Relaxed structures: Co4Au5

In Co4Au5, the spins of the Co atoms were started parallel, alternating in sign from one plane of Co to the next, or absent. The atoms, the lattice and the sizes of the moments relaxed in each state.

Co4Au5 (I4/mmm), spins ferromagnetic, relaxed in PBEsol (VASP):
{"group": "I4/mmm", "cell": {"a": 8.649, "c": 3.458}, "sites": [["Au", "2a", 0, 0, 0], ["Au", "8i", 0, 0.3193, 0], ["Co", "8h", 0.1822, 0.1822, 0.5]]}

Co4Au5 (I4/mmm), spins alternating (001) planes, relaxed in PBEsol (VASP):
{"group": "I4/mmm", "cell": {"a": 8.13, "c": 3.902}, "sites": [["Au", "2a", 0, 0, 0], ["Au", "8i", 0, 0.3257, 0], ["Co", "8h", 0.1563, 0.1563, 0.5]]}

Co4Au5 (I4/mmm), no spin, relaxed in PBEsol (VASP):
{"group": "I4/mmm", "cell": {"a": 8.572, "c": 3.436}, "sites": [["Au", "2a", 0, 0, 0], ["Au", "8i", 0, 0.3191, 0], ["Co", "8h", 0.1786, 0.1786, 0.5]]}
